YGa2AlN4 (P-42m)

This crystal was modelled from InGa2AlN4 (P-42m; itself made from Ga3AlN4 by substitution) by replacing In by Y.

How was it computed?
VASP relaxed the cell in PBEsol, with PBE PAW potentials (N, Al, Ga_d, Y_sv), a 520 eV cutoff, Gaussian smearing of 0.1 eV. That geometry also served for the hybrid HSE06@PBE (GPAW) and r2SCAN (VASP). A copy was also relaxed with the machine-learned potential PET-MAD-S 1.6.

Computing times, on virtual CPUs of a shared server
Method | k-points | One run
PBEsol (VASP) | 8×8×8 | not given
r2SCAN (VASP) | 8×8×8 | not given
HSE06@PBE (GPAW) | 5×5×5 | 4.7 min on 4 CPUs
PET-MAD-S 1.6 | n/a | under 1 s on 1 CPU
One run is the wall time to compute the 8-atom cell from scratch, at fixed geometry with those k-points, plus any analysis of its bands, orbitals and charges, which differs between methods.

Where are the atoms?
The crystal is tetragonal, P-42m (No. 111), with a = 4.684 Å, c = 4.599 Å. Its sites are N 4n (0.227, 0.227, 0.738); Al 1a (0, 0, 0); Ga 2f (0, 1/2, 1/2); Y 1d (1/2, 1/2, 0). Y has 4 N at 2.18 Å; Al has 4 N at 1.93 Å; Ga has 4 N at 1.99 Å.

What does the calculation predict?
Band gap (eV): PBEsol gives 1.47, HSE06@PBE gives 2.68, r2SCAN gives 1.94
Formation energy (eV/atom): PBEsol gives −0.923, PET-MAD-S 1.6 gives −1.008
Volume per atom (Å³): PBEsol gives 12.61, PET-MAD-S 1.6 gives 12.66
Bulk modulus (GPa): PET-MAD-S 1.6 gives 166
Harmonic-mean electron mass (m_e): PBEsol gives 0.210
Harmonic-mean hole mass (m_e): PBEsol gives 1.21

In PBEsol the gap is indirect; the valence edge is mainly N p; the conduction edge is mainly N s and Ga s.

What is known of its stability?
At 0 K, PET-MAD-S 1.6 finds no imaginary vibration in a supercell of 64 atoms.